Monoclinic Mg3Al2SnO8 from first principles

Mg3Al2SnO8 was built from Cd3Al2SnO8 (Cm; itself made from InGaZnO4 by substitution) by replacing Cd by Mg.

The geometry is from r2SCAN (our DFT code, 500 eV cutoff) under symmetry constraints. Single-point runs followed with the hybrid HSE03 (our DFT code). Values from PBEsol (our DFT code) and the machine-learned potential MACE-MPA-0 follow a separate relaxation.

Computing times, on virtual CPUs of a shared Intel Xeon (Granite Rapids) server
Method | k-points | One run
r2SCAN (our DFT code) | 8×5×8 | 2.3 min on 2 CPUs
r2SCAN (VASP) | 8×5×8 | not given
PBEsol (our DFT code) | 8×5×8 | 3.5 min on 1 CPU
r2SCAN+D3(BJ) (our DFT code) | 8×5×8 | 1.9 min on 1 CPU
HSE03 (our DFT code) | 5×3×5 | 8.1 min on 1 CPU
MACE-MPA-0 | n/a | under 1 s on 1 CPU
One run is the wall time to compute the 14-atom cell from scratch, at fixed geometry with those k-points, plus any analysis of its bands, orbitals and charges, which differs between methods.

Property | r2SCAN | HSE03 | PBEsol | MACE-MPA-0
Band gap (eV) | 3.66 | 4.43 | 2.87 | n/a
Formation energy (eV/atom) | −2.826 | n/a | −2.633 | −2.723
Volume per atom (Å³) | 10.63 | n/a | 10.71 | 11.05
Bulk modulus (GPa) | n/a | n/a | n/a | 161
Harmonic-mean electron mass (m_e) | 0.370 | n/a | 0.340 | n/a

In r2SCAN the gap is nearly direct; the valence edge is mainly O p.

At 0 K, MACE-MPA-0 finds no imaginary vibration in a supercell of 28 atoms.

The crystal is monoclinic, Cm (No. 8), with a = 16.793 Å, b = 3.218 Å, c = 5.545 Å, β = 96.6°. Its sites are O 2a (0.5530, 0, 0.841), 2a (0.9305, 0, 0.631), 2a (0.8209, 0, 0.940), 2a (0.7064, 0, 0.570), 2a (0.0575, 0, 0.360), 2a (0.4331, 0, 0.157), 2a (0.3160, 0, 0.442), 2a (0.2084, 0, 0.066); Al 2a (0.8178, 0, 0.607), 2a (0.3217, 0, 0.108); Mg 2a (0.6709, 0, 0.891), 2a (0.9922, 0, 0.997), 2a (0.1768, 0, 0.391); Sn 2a (0.4950, 0, 0.498). Al has 5 O at 1.84 to 1.89 Å; Sn has 6 O at 2.04 to 2.12 Å.